Crystal record: LaRuAuGa2 (P4/nmm)

LaRuAuGa2 was built from LaRhAuGa2 (P4/nmm) by replacing Rh by Ru.

How was it computed?
Structure relaxed by r2SCAN in our DFT code. Relaxed separately: the hybrid HSE06 (our DFT code), PBEsol (VASP) and the machine-learned potential MACE-MPA-0.

Computing times, on virtual CPUs of a shared AMD EPYC server
Method | k-points | One run
r2SCAN (our DFT code) | 7×7×3 | 48 s on 1 CPU
r2SCAN (GPAW) | 7×7×3 | not given
PBEsol (VASP) | 7×7×3 | not given
r2SCAN+rVV10 (our DFT code) | 7×7×3 | 30 s on 1 CPU
HSEsol (our DFT code) | 7×7×3 | 49 s on 6 CPUs
HSE06 (our DFT code) | 7×7×3 | 62 s on 6 CPUs
MACE-MPA-0 | n/a | under 1 s on 1 CPU
One run is the wall time to compute the 10-atom cell from scratch, at fixed geometry with those k-points, plus any analysis of its bands, orbitals and charges, which differs between methods.

A machine-learned potential finds that this structure, once disturbed, distorts and gains at least 36 meV per atom. HSE06 tends to make a metal's bands too wide and its moments too large, so a GGA is often nearer to measurement. The density of states is a broadened average over interpolated bands, and can be 20% or more from the value at the Fermi level itself.

What does the calculation predict?
Formation energy (eV/atom): r2SCAN gives −0.577, HSE06 gives −0.594, PBEsol gives −0.514, MACE-MPA-0 gives −0.551
Volume per atom (Å³): r2SCAN gives 20.04, HSE06 gives 20.04, PBEsol gives 19.53, MACE-MPA-0 gives 20.60
Density of states at E_F (states/eV per atom): r2SCAN gives 0.71, HSE06 gives 0.58, PBEsol gives 0.73
Highest phonon at Γ (cm⁻¹): MACE-MPA-0 gives 250

It has no band gap in r2SCAN. It has none in HSEsol or HSE06 either.

What is known of its stability?
At 0 K, rVV10 in our DFT code finds it unstable, with imaginary vibration at the zone centre (down to 88i cm⁻¹).

Where are the atoms?
The crystal is tetragonal (P4/nmm). Its primitive cell in extended XYZ format, in Å:
10
Lattice="4.5338 0 0 0 4.5338 0 0 0 9.7483" pbc="T T T"
Ga 0 0 4.874
Ga 2.267 2.267 4.874
Ga 2.267 0 8.282
Ga 0 2.267 1.467
Ru 2.267 0 5.838
Ru 0 2.267 3.91
La 2.267 0 2.417
La 0 2.267 7.331
Au 0 0 0
Au 2.267 2.267 0